Computed properties of Mg3Y6Al2In (Immm)

This crystal was modelled from MgY2Al (Fm-3m) by replacing 33.3% of the Al by In in an ordered pattern.

How was it computed?
We optimised the atoms and lattice with plane-wave r2SCAN in our DFT code, keeping the symmetry. For comparison we relaxed it with the hybrid HSE06 (our DFT code) and PBEsol (our DFT code).

Computing times, on virtual CPUs of a shared AMD EPYC server
Method | k-points | One run
r2SCAN (our DFT code) | 7×7×7 | 1.9 min on 1 CPU
r2SCAN (VASP) | 7×7×7 | not given
PBEsol (our DFT code) | 7×7×7 | 74 s on 1 CPU
r2SCAN (our DFT code, second run) | 7×7×7 | 73 s on 1 CPU
MS0 (VASP) | 7×7×7 | not given
HSEsol (our DFT code) | 7×7×7 | 44 s on 16 CPUs
HSE06 (our DFT code) | 7×7×7 | 41 s on 16 CPUs
One run is the wall time to compute the 12-atom cell from scratch, at fixed geometry with those k-points, plus any analysis of its bands, orbitals and charges, which differs between methods.

HSE06 tends to make a metal's bands too wide and its moments too large, so a GGA is often nearer to measurement. The density of states is a broadened average over interpolated bands, and can be 20% or more from the value at the Fermi level itself.

Where are the atoms?
The crystal is orthorhombic (Immm). Its primitive cell in extended XYZ format, in Å:
12
Lattice="3.7056 3.7056 0 0 0 7.4276 3.7078 -7.4134 3.7138" pbc="T T T"
Mg 0 0 0
Mg 3.728 -3.728 7.428
Mg 3.685 0.021 3.714
In 0 0 3.714
Al 3.705 -3.705 3.714
Al 3.708 -0.002 7.428
Y 1.853 1.853 1.798
Y 5.527 -1.821 9.314
Y 1.886 -1.886 5.6
Y 1.853 1.853 5.629
Y 5.527 -1.821 5.541
Y 1.886 -1.886 1.827

What is known of its stability?
At 0 K, r2SCAN finds no imaginary vibration at the zone centre.

What does the calculation predict?
Formation energy (eV/atom): r2SCAN gives −0.372, HSE06 gives −0.392, PBEsol gives −0.337
Volume per atom (Å³): r2SCAN gives 25.51, HSE06 gives 25.40, PBEsol gives 24.62
Bulk modulus (GPa): HSE06 gives 56, PBEsol gives 58
Density of states within 0.4 eV of E_F (states/eV per atom): r2SCAN gives 0.57, HSE06 gives 0.47, PBEsol gives 0.63
Shear modulus (GPa): HSE06 gives 39, PBEsol gives 36

It has no band gap in r2SCAN, and the states at the Fermi level are mainly Y d. It has none in HSEsol or HSE06 either.